Cubic Cs2InFeF6 from first principles

The starting structure is that of Cs2MoTlF6 (Fm-3m), with Mo replaced by Fe, and Tl replaced by In.

VASP relaxed the atoms and the lattice in PBE+U, with PBE PAW potentials (F, Fe_pv, In_d, Cs_sv), a 520 eV cutoff, Gaussian smearing of 0.05 eV, U = 5.3 eV on Fe d and 4×4×4 k-points along the computed cell's own vectors. r2SCAN was run once at that geometry, with no U, from the same starting spins. The spins are collinear and spin–orbit coupling is left out, so no moment has an orbital part. An atom's moment is the part within a sphere round it, so the atoms' moments needn't add up to the cell's. In a test, such moments on V to Ni lay typically 0.2 to 0.4 μB from measured ordered moments. In a test, a search of spin orders like the one below ended with antiparallel spins for three in four known antiferromagnets, and with parallel ones for seven in eight ferromagnets.

Computing times, on virtual CPUs of a shared server
Method | k-points | Work | Runs | Total CPU time
PBE+U (VASP) | 4×4×4 | 1 cell of 20 atoms, relaxed | 8 | 4.2 h
r2SCAN (VASP) | 4×4×4 | 1 cell of 20 atoms, fixed geometry | 1 | 2 h
A total includes any relaxation, mostly from another method's geometry, and further runs for band edges, spin states, other properties or references, whose cells and meshes can differ.

The PBE+U formation energy is against the pure elements, each relaxed by the same method but with no U on Fe. It includes the fitted corrections of Wang et al. (2021) that the Materials Project uses: −0.462 eV for each F and −2.256 eV for each Fe. In a test on known compounds, such values lay typically 0.05 eV per atom from measured enthalpies, and over 0.18 in one case of ten. It doesn't show whether the crystal is stable against other compounds.

Property | Method and value
Net spin moment of the 20-atom cell | PBE+U gives 0.00 μB, r2SCAN gives 0.00 μB
Formation energy | PBE+U gives −2.719 eV/atom
Volume | PBE+U gives 20.18 Å³ per atom

In PBE+U the state given has antiparallel spins that cancel, and a gap at the computed k-points. Its spins started with sizes of 5 μB on Fe. The cell was doubled to hold this order. The crystal was first relaxed from a start with parallel spins, and two other patterns of signs were then tried at that geometry. The lower lay 6 meV per atom of Fe below the first state, so it was relaxed in its turn and is the one given. The first had parallel spins, with a net moment of 10.00 μB for this cell. So small a difference leaves the true order open. The relaxation kept the symmetry of the atoms and their starting spins. Any distortions of under 0.02 Å were then averaged out.

The crystal is cubic (Fm-3m). Its 20-atom cell in extended XYZ format, in Å:
20
Lattice="0 4.6554 4.6554 4.6554 0 4.6554 4.6554 4.6554 -9.3107" pbc="T T T"
F 4.655 4.655 7.334
F 4.655 2.678 0
F 4.655 1.977 4.655
F 1.977 4.655 4.655
F 4.655 4.655 1.977
F 2.678 4.655 0
F 4.655 4.655 -1.977
F 4.655 7.334 -4.655
F 4.655 6.632 0
F 6.632 4.655 0
F 4.655 4.655 -7.334
F 7.334 4.655 -4.655
Fe 0 0 0
Fe 4.655 4.655 0
In 4.655 4.655 4.655
In 4.655 4.655 -4.655
Cs 2.328 2.328 2.328
Cs 2.328 2.328 -2.328
Cs 6.983 6.983 2.328
Cs 6.983 6.983 -2.328

Spin moments in μB, in the same order of atoms:
PBE+U: 0.08 −0.08 0.08 0.08 −0.08 −0.08 −0.08 0.08 −0.08 −0.08 0.08 0.08 4.39 −4.39 0.00 0.00 0.00 0.00 0.00 0.00
r2SCAN: 0.10 −0.10 0.10 0.10 −0.10 −0.10 −0.10 0.10 −0.10 −0.10 0.10 0.10 4.26 −4.26 0.00 0.00 0.00 0.00 0.00 0.00